Computed properties of Nb4CdAlC2 (P-6m2)

Nb4CdAlC2 was derived from Ti4CdAlC2 (P-6m2; itself made from Ti2AlC by substitution) by replacing Ti by Nb.

PBE: plane-wave DFT (Quantum ESPRESSO), gave the structure
MACE-MPA-0: machine-learned potential, relaxed for itself

Computing times, on virtual CPUs of a shared server
Method | k-points | One run
PBE (Quantum ESPRESSO) | 13×13×3 | 1.8 min on 4 CPUs
MACE-MPA-0 | n/a | under 1 s on 1 CPU
One run is the wall time to compute the 8-atom cell from scratch, at fixed geometry with those k-points, plus any analysis of its bands, orbitals and charges, which differs between methods.

The density of states is a broadened average over interpolated bands, and can be 20% or more from the value at the Fermi level itself. The formation energy's elemental references include diamond-cubic C.

The crystal is hexagonal (P-6m2). Its primitive cell in extended XYZ format, in Å:
8
Lattice="3.1547 0 0 -1.5773 2.732 0 0 0 14.2474" pbc="T T T"
C 1.577 0.911 10.779
C 1.577 0.911 3.468
Al 0 1.821 0
Nb 0 0 12.005
Nb 0 1.821 4.635
Nb 0 1.821 9.612
Nb 0 0 2.243
Cd 0 0 7.124

At 0 K, MACE-MPA-0 finds no imaginary vibration in a supercell of 32 atoms.

Property | Method and value
Formation energy (eV/atom) | PBE gives −0.482, MACE-MPA-0 gives −0.457
Volume per atom (Å³) | PBE gives 15.35, MACE-MPA-0 gives 15.49
Bulk modulus (GPa) | MACE-MPA-0 gives 140
Density of states at E_F (states/eV per atom) | PBE gives 0.43

It has no band gap in PBE, and the states at the Fermi level are mainly Nb d.